Relaxed structures: Cr3Si

In Cr3Si, every Cr atom was replaced by V, Fe, Nb or Mo. Each began in the structure of Cr3Si, and the atoms and the lattice relaxed within its symmetry.

Fe3Si (Pm-3n), spin-polarized, relaxed in PBE (VASP):
{"group": "Pm-3n", "cell": {"a": 4.506}, "sites": [["Fe", "6c", 0, 0.5, 0.25], ["Si", "2a", 0, 0, 0]]}

Mo3Si (Pm-3n), held on the lattice of Cr3Si, relaxed in PBE (VASP):
{"group": "Pm-3n", "cell": {"a": 4.511}, "sites": [["Mo", "6c", 0, 0.5, 0.25], ["Si", "2a", 0, 0, 0]]}
